Relaxed structures: GaAl3N4

Biaxial strain was applied to GaAl3N4 in the (001) plane. Positive strain is tensile. Indices refer to the conventional cell of the ordered crystal (Cm). On the hexagonal axes of the simpler crystal in which Al and Ga aren't told apart, (001) is of the type {10-11}. The atoms and the rest of the lattice relaxed, so that the only stress is the imposed one.

GaAl3N4 (Cm), +0.5% biaxial strain in the (001) plane, relaxed in PBEsol (VASP):
{"group": "Cm", "cell": {"a": 11.436, "b": 3.146, "c": 5.409, "beta": 117.81}, "sites": [["Al", "2a", 0.2436, 0.5, 0.0772], ["Al", "2a", 0.4925, 0, 0.159], ["Al", "2a", 0.4949, 0.5, 0.6629], ["Ga", "2a", 0.2427, 0, 0.5757], ["N", "2a", 0.0492, 0, 0.3811], ["N", "2a", 0.0543, 0.5, 0.8875], ["N", "2a", 0.3039, 0, 0.977], ["N", "2a", 0.3069, 0.5, 0.4682]]}

GaAl3N4 (Cm), +1% biaxial strain in the (001) plane, relaxed in PBEsol (VASP):
{"group": "Cm", "cell": {"a": 11.423, "b": 3.162, "c": 5.401, "beta": 117.37}, "sites": [["Al", "2a", 0.2435, 0.5, 0.0773], ["Al", "2a", 0.4925, 0, 0.1594], ["Al", "2a", 0.4948, 0.5, 0.6631], ["Ga", "2a", 0.2426, 0, 0.5758], ["N", "2a", 0.0493, 0, 0.3803], ["N", "2a", 0.0543, 0.5, 0.8866], ["N", "2a", 0.304, 0, 0.9776], ["N", "2a", 0.3069, 0.5, 0.4686]]}

GaAl3N4 (Cm), +1% biaxial strain in the (001) plane, other dimensions held, relaxed in PBEsol (VASP):
{"group": "Cm", "cell": {"a": 11.484, "b": 3.162, "c": 5.43, "beta": 117.74}, "sites": [["Al", "2a", 0.2436, 0.5, 0.0772], ["Al", "2a", 0.4925, 0, 0.1591], ["Al", "2a", 0.4948, 0.5, 0.6628], ["Ga", "2a", 0.2427, 0, 0.5757], ["N", "2a", 0.0493, 0, 0.381], ["N", "2a", 0.0543, 0.5, 0.8873], ["N", "2a", 0.3039, 0, 0.9772], ["N", "2a", 0.3068, 0.5, 0.4682]]}
